Relaxed structures: AgNCO

In AgNCO, every Ag atom was replaced by Li, Na, Cu or Au. Each began in the structure of AgNCO, and the atoms and the lattice relaxed within its symmetry.

AgNCO (Pm), relaxed in rev-vdW-DF2 (VASP):
{"group": "Pm", "cell": {"a": 3.357, "b": 6.039, "c": 5.633, "beta": 106.19}, "sites": [["Ag", "2c", 0.0322, 0.2584, 0.0353], ["C", "1a", 0.2048, 0, 0.3219], ["C", "1b", 0.6892, 0.5, 0.2162], ["N", "1a", 0.2871, 0, 0.5402], ["N", "1b", 0.7074, 0.5, 0.4315], ["O", "1a", 0.374, 0, 0.7739], ["O", "1b", 0.6732, 0.5, 0.6457]]}

AgNCO (Pm), relaxed in LDA (GPAW):
{"group": "Pm", "cell": {"a": 3.223, "b": 5.808, "c": 5.574, "beta": 106.77}, "sites": [["Ag", "2c", 0.0386, 0.2598, 0.0371], ["C", "1a", 0.1984, 0, 0.3201], ["C", "1b", 0.6706, 0.5, 0.2134], ["N", "1a", 0.2861, 0, 0.5401], ["N", "1b", 0.709, 0.5, 0.4329], ["O", "1a", 0.3762, 0, 0.7724], ["O", "1b", 0.6825, 0.5, 0.647]]}

AgNCO (Pm), relaxed in r2SCAN+rVV10 (VASP):
{"group": "Pm", "cell": {"a": 3.307, "b": 6.003, "c": 5.595, "beta": 106.3}, "sites": [["Ag", "2c", 0.0298, 0.2579, 0.0297], ["C", "1a", 0.2088, 0, 0.3217], ["C", "1b", 0.6772, 0.5, 0.2176], ["N", "1a", 0.2936, 0, 0.5405], ["N", "1b", 0.7017, 0.5, 0.434], ["O", "1a", 0.382, 0, 0.7754], ["O", "1b", 0.6771, 0.5, 0.6514]]}

LiNCO (Pm), unstable to distortion according to a learned potential, relaxed in rev-vdW-DF2 (VASP):
{"group": "Pm", "cell": {"a": 3.185, "b": 5.498, "c": 5.179, "beta": 104.49}, "sites": [["C", "1a", 0.4649, 0, 0.7894], ["C", "1b", 0.8543, 0.5, 0.6638], ["Li", "2c", 0.0091, 0.2594, 0.0325], ["N", "1a", 0.2927, 0, 0.5591], ["N", "1b", 0.7164, 0.5, 0.431], ["O", "1a", 0.089, 0, 0.3178], ["O", "1b", 0.5646, 0.5, 0.1738]]}

NaNCO (Pm), relaxed in rev-vdW-DF2 (VASP):
{"group": "Pm", "cell": {"a": 3.47, "b": 6.295, "c": 5.483, "beta": 104.65}, "sites": [["C", "1a", 0.4429, 0, 0.7902], ["C", "1b", 0.8463, 0.5, 0.6417], ["N", "1a", 0.2757, 0, 0.573], ["N", "1b", 0.7179, 0.5, 0.421], ["Na", "2c", 0.0239, 0.2544, 0.0249], ["O", "1a", 0.0897, 0, 0.3452], ["O", "1b", 0.5798, 0.5, 0.1792]]}

AuNCO (Pm), unstable to distortion according to a learned potential, relaxed in LDA (GPAW) (doubtful: it relaxed to a cell whose proportions differ from the given one's by over 8%):
{"group": "Pm", "cell": {"a": 3.205, "b": 6.099, "c": 5.372, "beta": 91.8}, "sites": [["Au", "2c", 0.0823, 0.2369, 0.9667], ["C", "1a", 0.8621, 0, 0.7305], ["C", "1b", 0.175, 0.5, 0.7173], ["N", "1a", 0.7111, 0, 0.5263], ["N", "1b", 0.2342, 0.5, 0.5006], ["O", "1a", 0.5461, 0, 0.3184], ["O", "1b", 0.3069, 0.5, 0.2736]]}

AuNCO (Pm), unstable to distortion according to a learned potential, relaxed in r2SCAN+rVV10 (VASP):
{"group": "Pm", "cell": {"a": 3.422, "b": 6.101, "c": 5.35, "beta": 90.4}, "sites": [["Au", "2c", 0.0846, 0.233, 0.9647], ["C", "1a", 0.8481, 0, 0.7364], ["C", "1b", 0.2005, 0.5, 0.7099], ["N", "1a", 0.6904, 0, 0.5383], ["N", "1b", 0.2574, 0.5, 0.4918], ["O", "1a", 0.5143, 0, 0.3361], ["O", "1b", 0.3202, 0.5, 0.258]]}

AuNCO (Pm), held on the lattice of AgNCO, relaxed in rev-vdW-DF2 (VASP):
{"group": "Pm", "cell": {"a": 3.357, "b": 6.039, "c": 5.633, "beta": 106.19}, "sites": [["Au", "2c", 0.9875, 0.2527, 0.0359], ["C", "1a", 0.1745, 0, 0.2951], ["C", "1b", 0.8386, 0.5, 0.2592], ["N", "1a", 0.245, 0, 0.514], ["N", "1b", 0.7792, 0.5, 0.4577], ["O", "1a", 0.3062, 0, 0.7448], ["O", "1b", 0.6814, 0.5, 0.6575]]}
